Relaxed structures: RuCuAl4

In RuCuAl4, every Ru atom was replaced by Co, Ni or Rh. Each began in the structure of RuCuAl4, and the atoms and the lattice relaxed within its symmetry.

RuCuAl4 (C2/m), unstable to distortion according to a learned potential, relaxed in BEEF-vdW (VASP):
{"group": "C2/m", "cell": {"a": 8.915, "b": 3.214, "c": 6.387, "beta": 110.81}, "sites": [["Al", "4i", 0.1565, 0.5, 0.8302], ["Al", "4i", 0.1633, 0.5, 0.3306], ["Cu", "2a", 0, 0, 0], ["Ru", "2c", 0, 0, 0.5]]}

CoCuAl4 (C2/m), relaxed in PBEsol (Quantum ESPRESSO):
{"group": "C2/m", "cell": {"a": 8.432, "b": 3.46, "c": 5.835, "beta": 110.22}, "sites": [["Al", "4i", 0.1582, 0.5, 0.8218], ["Al", "4i", 0.1612, 0.5, 0.3374], ["Co", "2c", 0, 0, 0.5], ["Cu", "2a", 0, 0, 0]]}

CoCuAl4 (C2/m), relaxed in BEEF-vdW (VASP):
{"group": "C2/m", "cell": {"a": 8.532, "b": 3.498, "c": 5.909, "beta": 110.23}, "sites": [["Al", "4i", 0.1589, 0.5, 0.8218], ["Al", "4i", 0.1616, 0.5, 0.3379], ["Co", "2c", 0, 0, 0.5], ["Cu", "2a", 0, 0, 0]]}

CoCuAl4 (C2/m), relaxed in LDA (SIESTA):
{"group": "C2/m", "cell": {"a": 8.395, "b": 3.39, "c": 5.823, "beta": 110.23}, "sites": [["Al", "4i", 0.1581, 0.5, 0.8218], ["Al", "4i", 0.1603, 0.5, 0.3371], ["Co", "2c", 0, 0, 0.5], ["Cu", "2a", 0, 0, 0]]}

NiCuAl4 (C2/m), relaxed in BEEF-vdW (VASP):
{"group": "C2/m", "cell": {"a": 8.583, "b": 3.683, "c": 5.68, "beta": 109.29}, "sites": [["Al", "4i", 0.1594, 0.5, 0.8271], ["Al", "4i", 0.164, 0.5, 0.334], ["Cu", "2a", 0, 0, 0], ["Ni", "2c", 0, 0, 0.5]]}

NiCuAl4 (C2/m), relaxed in LDA (SIESTA):
{"group": "C2/m", "cell": {"a": 8.424, "b": 3.587, "c": 5.564, "beta": 109.25}, "sites": [["Al", "4i", 0.1583, 0.5, 0.8267], ["Al", "4i", 0.1628, 0.5, 0.3334], ["Cu", "2a", 0, 0, 0], ["Ni", "2c", 0, 0, 0.5]]}

RhCuAl4 (C2/m), relaxed in BEEF-vdW (VASP):
{"group": "C2/m", "cell": {"a": 8.65, "b": 3.591, "c": 5.966, "beta": 110.2}, "sites": [["Al", "4i", 0.1597, 0.5, 0.8311], ["Al", "4i", 0.1639, 0.5, 0.3305], ["Cu", "2a", 0, 0, 0], ["Rh", "2c", 0, 0, 0.5]]}
